Relaxed structures: HfTi2Se6

In HfTi2Se6, a fraction x of the Se atoms was replaced by Te. Every composition used one cell of 18 atoms with 12 of these sites, and the atoms and the lattice relaxed.

HfTi2Te2Se4 (C2/c), relaxed in rev-vdW-DF2 (VASP):
{"group": "C2/c", "cell": {"a": 6.364, "b": 10.987, "c": 12.599, "beta": 90.71}, "sites": [["Hf", "4e", 0, 0.1627, 0.75], ["Se", "8f", 0.1578, 0.3269, 0.1282], ["Se", "8f", 0.1709, 0.0031, 0.1279], ["Te", "8f", 0.164, 0.343, 0.608], ["Ti", "4e", 0, 0.1643, 0.25], ["Ti", "4e", 0, 0.4897, 0.25]]}

HfTi2Te4Se2 (C2/c), relaxed in rev-vdW-DF2 (VASP):
{"group": "C2/c", "cell": {"a": 6.48, "b": 11.245, "c": 12.91, "beta": 90.26}, "sites": [["Hf", "4e", 0, 0.18, 0.75], ["Se", "8f", 0.1743, 0.3429, 0.6331], ["Te", "8f", 0.1525, 0.3304, 0.1134], ["Te", "8f", 0.168, 0.0032, 0.6134], ["Ti", "4e", 0, 0.1603, 0.25], ["Ti", "4e", 0, 0.498, 0.75]]}

HfTi2Te5Se (Cc), relaxed in rev-vdW-DF2 (VASP):
{"group": "Cc", "cell": {"a": 6.561, "b": 11.328, "c": 13.034, "beta": 90.29}, "sites": [["Hf", "4a", 0.3426, 0.3343, 0.5042], ["Se", "4a", 0.1765, 0.1659, 0.1171], ["Te", "4a", 0.0016, 0.0075, 0.3671], ["Te", "4a", 0.1621, 0.1627, 0.6355], ["Te", "4a", 0.1623, 0.4945, 0.1353], ["Te", "4a", 0.4958, 0.1667, 0.8674], ["Te", "4a", 0.4998, 0.1612, 0.367], ["Ti", "4a", 0.3291, 0.3286, 0.0032], ["Ti", "4a", 0.3302, 0.0037, 0.0031]]}
